Relaxed structures: Ti4C3O

In Ti4C3O, one C atom in 12 (site 2 of 2) was replaced by B or Ge. All runs used one cell of 32 atoms, in which the atoms and the lattice relaxed.

B substituting for C (site 2 of 2) in Ti4C3O (Cmmm), 1 in 12, relaxed in r2SCAN:
{"group": "C2/m", "cell": {"a": 10.584, "b": 12.189, "c": 6.138, "beta": 125.37}, "sites": [["B", "2c", 0, 0, 0.5], ["C", "2a", 0, 0, 0], ["C", "2b", 0, 0.5, 0], ["C", "2d", 0, 0.5, 0.5], ["C", "4g", 0, 0.2508, 0], ["C", "4h", 0, 0.2503, 0.5], ["C", "8j", 0.2496, 0.3749, 0.4997], ["O", "8j", 0.2491, 0.3744, 0.9976], ["Ti", "4i", 0.2471, 0.5, 0.2573], ["Ti", "4i", 0.249, 0, 0.263], ["Ti", "8j", 0.0009, 0.1267, 0.2477], ["Ti", "8j", 0.0023, 0.3751, 0.2531], ["Ti", "8j", 0.2491, 0.2502, 0.736]]}

B substituting for C (site 2 of 2) in Ti4C3O (Cmmm), 1 in 12, relaxed in PBEsol:
{"group": "C2/m", "cell": {"a": 10.502, "b": 12.105, "c": 6.091, "beta": 125.39}, "sites": [["B", "2c", 0, 0, 0.5], ["C", "2a", 0, 0, 0], ["C", "2b", 0, 0.5, 0], ["C", "2d", 0, 0.5, 0.5], ["C", "4g", 0, 0.2507, 0], ["C", "4h", 0, 0.2502, 0.5], ["C", "8j", 0.2498, 0.3749, 0.4997], ["O", "8j", 0.2493, 0.3745, 0.9979], ["Ti", "4i", 0.2464, 0.5, 0.2553], ["Ti", "4i", 0.249, 0, 0.2616], ["Ti", "8j", 0.0007, 0.1269, 0.247], ["Ti", "8j", 0.002, 0.3751, 0.2529], ["Ti", "8j", 0.249, 0.2501, 0.7372]]}

B substituting for C (site 2 of 2) in Ti4C3O (Cmmm), 1 in 12, relaxed in HSE06:
{"group": "C2/m", "cell": {"a": 10.531, "b": 12.116, "c": 6.105, "beta": 125.37}, "sites": [["B", "2c", 0, 0, 0.5], ["C", "2a", 0, 0, 0], ["C", "2b", 0, 0.5, 0], ["C", "2d", 0, 0.5, 0.5], ["C", "4g", 0, 0.2509, 0], ["C", "4h", 0, 0.2503, 0.5], ["C", "8j", 0.2496, 0.3749, 0.4996], ["O", "8j", 0.2491, 0.3744, 0.9972], ["Ti", "4i", 0.2473, 0.5, 0.2579], ["Ti", "4i", 0.249, 0, 0.2636], ["Ti", "8j", 0.0009, 0.1265, 0.2479], ["Ti", "8j", 0.0024, 0.3751, 0.2531], ["Ti", "8j", 0.2492, 0.2504, 0.7355]]}

Ge substituting for C (site 2 of 2) in Ti4C3O (Cmmm), 1 in 12, relaxed in r2SCAN:
{"group": "C2/m", "cell": {"a": 10.711, "b": 12.31, "c": 6.211, "beta": 125.23}, "sites": [["C", "2a", 0, 0, 0], ["C", "2c", 0, 0, 0.5], ["C", "2d", 0, 0.5, 0.5], ["C", "4g", 0, 0.2486, 0], ["C", "4h", 0, 0.2455, 0.5], ["C", "8j", 0.2492, 0.1254, 0.4967], ["Ge", "2b", 0, 0.5, 0], ["O", "8j", 0.2482, 0.1271, 0.0013], ["Ti", "4i", 0.23, 0, 0.7155], ["Ti", "4i", 0.2492, 0.5, 0.7358], ["Ti", "8j", 0.0022, 0.1239, 0.2481], ["Ti", "8j", 0.003, 0.3646, 0.2708], ["Ti", "8j", 0.2466, 0.2504, 0.2602]]}

Ge substituting for C (site 2 of 2) in Ti4C3O (Cmmm), 1 in 12, relaxed in PBEsol:
{"group": "C2/m", "cell": {"a": 10.625, "b": 12.223, "c": 6.161, "beta": 125.25}, "sites": [["C", "2a", 0, 0, 0], ["C", "2c", 0, 0, 0.5], ["C", "2d", 0, 0.5, 0.5], ["C", "4g", 0, 0.2488, 0], ["C", "4h", 0, 0.2449, 0.5], ["C", "8j", 0.2495, 0.1253, 0.4975], ["Ge", "2b", 0, 0.5, 0], ["O", "8j", 0.2486, 0.1268, 0.0013], ["Ti", "4i", 0.2298, 0, 0.7176], ["Ti", "4i", 0.2489, 0.5, 0.7365], ["Ti", "8j", 0.002, 0.1237, 0.2479], ["Ti", "8j", 0.0023, 0.3642, 0.2703], ["Ti", "8j", 0.2467, 0.2505, 0.2594]]}

Ge substituting for C (site 2 of 2) in Ti4C3O (Cmmm), 1 in 12, relaxed in HSE06:
{"group": "C2/m", "cell": {"a": 10.657, "b": 12.236, "c": 6.179, "beta": 125.23}, "sites": [["C", "2a", 0, 0, 0], ["C", "2c", 0, 0, 0.5], ["C", "2d", 0, 0.5, 0.5], ["C", "4g", 0, 0.2487, 0], ["C", "4h", 0, 0.2455, 0.5], ["C", "8j", 0.2492, 0.1254, 0.4969], ["Ge", "2b", 0, 0.5, 0], ["O", "8j", 0.2483, 0.1272, 0.0021], ["Ti", "4i", 0.2297, 0, 0.7149], ["Ti", "4i", 0.2495, 0.5, 0.7353], ["Ti", "8j", 0.0023, 0.1239, 0.2483], ["Ti", "8j", 0.0031, 0.3646, 0.271], ["Ti", "8j", 0.2464, 0.25, 0.2608]]}
